Crystal record: CdHg3ZnTe5 (Imm2)

The starting structure is that of HgTe (F-43m), with 1/5 of the Hg replaced by Cd and 1/5 of the Hg replaced by Zn in one ordered arrangement.

The DFT code relaxed the cell in HSE06, with the DFT code's soft PAW datasets, plane waves to 420 eV, Gaussian smearing of 0.02 eV. That geometry also served for r2SCAN+D3(BJ)-ATM+SOC. A copy was also relaxed with r2SCAN.

Computing times, on virtual CPUs of a shared AMD EPYC server
Method | k-points | One run
HSE06 | 5×5×5 | 2 min on 8 CPUs
r2SCAN | 5×5×5 | 1.7 min on 2 CPUs
r2SCAN+D3(BJ)-ATM+SOC | 5×5×5 | 2.3 min on 4 CPUs
One run is the wall time to compute the 10-atom cell from scratch, at fixed geometry with those k-points, plus any analysis of its bands, orbitals and charges, which differs between methods.

data_CdHg3ZnTe5
_symmetry_space_group_name_H-M 'Imm2'
_symmetry_Int_Tables_number 44
_cell_length_a 4.581
_cell_length_b 4.584
_cell_length_c 32.406
_cell_angle_alpha 90
_cell_angle_beta 90
_cell_angle_gamma 90
loop_
_atom_site_label
_atom_site_fract_x
_atom_site_fract_y
_atom_site_fract_z
Zn1 0 0 0.0001
Cd1 0 0 0.4041
Te1 0 0.5 0.1472
Te2 0.5 0 0.25
Te3 0 0.5 0.3529
Te4 0.5 0 0.4559
Te5 0.5 0 0.0442
Hg1 0 0 0.5958
Hg2 0 0 0.1986
Hg3 0 0 0.8013

Zn has 4 Te at 2.70 Å; Cd has 4 Te at 2.83 to 2.84 Å; Hg has 4 Te at 2.83 to 2.84 Å.

At 0 K, PBEsol in a DFT program finds no imaginary vibration at the zone centre, though the machine-learned potential PET-OMAD-S+D3(BJ) finds a vibration that is very soft or unstable.

Method | Band gap (eV) | Formation energy (eV/atom) | Volume per atom (Å³)
HSE06 | 0.52 | −0.401 | 34.03
r2SCAN | 0.13 | −0.332 | 33.99
r2SCAN+D3(BJ)-ATM+SOC | 0.00 | n/a | n/a

The machine-learned potential PET-OMAD-S+D3(BJ) disagrees on the formation energy, giving −0.135 eV/atom.